Relaxed structures: Rb2NaAlH6

In Rb2NaAlH6, one Al atom in 4 was replaced by Ge or Sn. All runs used one cell of 40 atoms, in which the atoms and the lattice relaxed.

Rb2NaAlH6 (Fm-3m), relaxed in LDA (VASP):
{"group": "Fm-3m", "cell": {"a": 8.068}, "sites": [["Al", "4b", 0, 0, 0.5], ["H", "24e", 0, 0, 0.2805], ["Na", "4a", 0, 0, 0], ["Rb", "8c", 0.25, 0.25, 0.25]]}

Rb2NaAlH6 (Fm-3m), relaxed in r2SCAN+rVV10 (our DFT code):
{"group": "Fm-3m", "cell": {"a": 8.222}, "sites": [["Al", "4b", 0, 0, 0.5], ["H", "24e", 0, 0, 0.284], ["Na", "4a", 0, 0, 0], ["Rb", "8c", 0.25, 0.25, 0.25]]}

Rb2NaAlH6 (Fm-3m), relaxed in TM (VASP):
{"group": "Fm-3m", "cell": {"a": 8.165}, "sites": [["Al", "4b", 0, 0, 0.5], ["H", "24e", 0, 0, 0.2836], ["Na", "4a", 0, 0, 0], ["Rb", "8c", 0.25, 0.25, 0.25]]}

Rb2NaAlH6 (Fm-3m), relaxed in HSE06 (our DFT code):
{"group": "Fm-3m", "cell": {"a": 8.294}, "sites": [["Al", "4b", 0, 0, 0.5], ["H", "24e", 0, 0, 0.2853], ["Na", "4a", 0, 0, 0], ["Rb", "8c", 0.25, 0.25, 0.25]]}

Rb2NaAlH6 (Fm-3m), relaxed in HISS (our DFT code):
{"group": "Fm-3m", "cell": {"a": 8.246}, "sites": [["Al", "4b", 0, 0, 0.5], ["H", "24e", 0, 0, 0.2853], ["Na", "4a", 0, 0, 0], ["Rb", "8c", 0.25, 0.25, 0.25]]}

Ge substituting for Al in Rb2NaAlH6 (Fm-3m), 1 in 4, spin-polarized, relaxed in r2SCAN (our DFT code):
{"group": "Pm-3m", "cell": {"a": 8.338}, "sites": [["Al", "3d", 0, 0, 0.5], ["Ge", "1b", 0.5, 0.5, 0.5], ["H", "6e", 0, 0, 0.2852], ["H", "6f", 0.287, 0.5, 0.5], ["H", "12h", 0, 0.2136, 0.5], ["Na", "1a", 0, 0, 0], ["Na", "3c", 0, 0.5, 0.5], ["Rb", "8g", 0.2473, 0.2473, 0.2473]]}

Ge substituting for Al in Rb2NaAlH6 (Fm-3m), 1 in 4, spin-polarized, relaxed in PBEsol (our DFT code):
{"group": "Pm-3m", "cell": {"a": 8.271}, "sites": [["Al", "3d", 0, 0, 0.5], ["Ge", "1b", 0.5, 0.5, 0.5], ["H", "6e", 0, 0, 0.2829], ["H", "6f", 0.2851, 0.5, 0.5], ["H", "12h", 0, 0.216, 0.5], ["Na", "1a", 0, 0, 0], ["Na", "3c", 0, 0.5, 0.5], ["Rb", "8g", 0.2471, 0.2471, 0.2471]]}

Ge substituting for Al in Rb2NaAlH6 (Fm-3m), 1 in 4, spin-polarized, relaxed in LDA (VASP):
{"group": "Pm-3m", "cell": {"a": 8.125}, "sites": [["Al", "3d", 0, 0, 0.5], ["Ge", "1b", 0.5, 0.5, 0.5], ["H", "6e", 0, 0, 0.2806], ["H", "6f", 0.2826, 0.5, 0.5], ["H", "12h", 0, 0.2186, 0.5], ["Na", "1a", 0, 0, 0], ["Na", "3c", 0, 0.5, 0.5], ["Rb", "8g", 0.2475, 0.2475, 0.2475]]}

Ge substituting for Al in Rb2NaAlH6 (Fm-3m), 1 in 4, spin-polarized, relaxed in r2SCAN+rVV10 (our DFT code):
{"group": "Pm-3m", "cell": {"a": 8.283}, "sites": [["Al", "3d", 0, 0, 0.5], ["Ge", "1b", 0.5, 0.5, 0.5], ["H", "6e", 0, 0, 0.2841], ["H", "6f", 0.2857, 0.5, 0.5], ["H", "12h", 0, 0.2148, 0.5], ["Na", "1a", 0, 0, 0], ["Na", "3c", 0, 0.5, 0.5], ["Rb", "8g", 0.2475, 0.2475, 0.2475]]}

Ge substituting for Al in Rb2NaAlH6 (Fm-3m), 1 in 4, spin-polarized, relaxed in TM (VASP):
{"group": "Pm-3m", "cell": {"a": 8.219}, "sites": [["Al", "3d", 0, 0, 0.5], ["Ge", "1b", 0.5, 0.5, 0.5], ["H", "6e", 0, 0, 0.2838], ["H", "6f", 0.2852, 0.5, 0.5], ["H", "12h", 0, 0.2154, 0.5], ["Na", "1a", 0, 0, 0], ["Na", "3c", 0, 0.5, 0.5], ["Rb", "8g", 0.2474, 0.2474, 0.2474]]}

Sn substituting for Al in Rb2NaAlH6 (Fm-3m), 1 in 4, spin-polarized, relaxed in r2SCAN (our DFT code):
{"group": "Pm-3m", "cell": {"a": 8.418}, "sites": [["Al", "3d", 0, 0, 0.5], ["H", "6e", 0, 0, 0.2855], ["H", "6f", 0.2676, 0.5, 0.5], ["H", "12h", 0, 0.2115, 0.5], ["Na", "1a", 0, 0, 0], ["Na", "3c", 0, 0.5, 0.5], ["Rb", "8g", 0.2444, 0.2444, 0.2444], ["Sn", "1b", 0.5, 0.5, 0.5]]}

Sn substituting for Al in Rb2NaAlH6 (Fm-3m), 1 in 4, spin-polarized, relaxed in PBEsol (our DFT code):
{"group": "Pm-3m", "cell": {"a": 8.348}, "sites": [["Al", "3d", 0, 0, 0.5], ["H", "6e", 0, 0, 0.2832], ["H", "6f", 0.2665, 0.5, 0.5], ["H", "12h", 0, 0.2141, 0.5], ["Na", "1a", 0, 0, 0], ["Na", "3c", 0, 0.5, 0.5], ["Rb", "8g", 0.2443, 0.2443, 0.2443], ["Sn", "1b", 0.5, 0.5, 0.5]]}

Sn substituting for Al in Rb2NaAlH6 (Fm-3m), 1 in 4, spin-polarized, relaxed in LDA (VASP):
{"group": "Pm-3m", "cell": {"a": 8.202}, "sites": [["Al", "3d", 0, 0, 0.5], ["H", "6e", 0, 0, 0.281], ["H", "6f", 0.2646, 0.5, 0.5], ["H", "12h", 0, 0.2167, 0.5], ["Na", "1a", 0, 0, 0], ["Na", "3c", 0, 0.5, 0.5], ["Rb", "8g", 0.2446, 0.2446, 0.2446], ["Sn", "1b", 0.5, 0.5, 0.5]]}

Sn substituting for Al in Rb2NaAlH6 (Fm-3m), 1 in 4, spin-polarized, relaxed in r2SCAN+rVV10 (our DFT code):
{"group": "Pm-3m", "cell": {"a": 8.361}, "sites": [["Al", "3d", 0, 0, 0.5], ["H", "6e", 0, 0, 0.2844], ["H", "6f", 0.2665, 0.5, 0.5], ["H", "12h", 0, 0.2128, 0.5], ["Na", "1a", 0, 0, 0], ["Na", "3c", 0, 0.5, 0.5], ["Rb", "8g", 0.2447, 0.2447, 0.2447], ["Sn", "1b", 0.5, 0.5, 0.5]]}
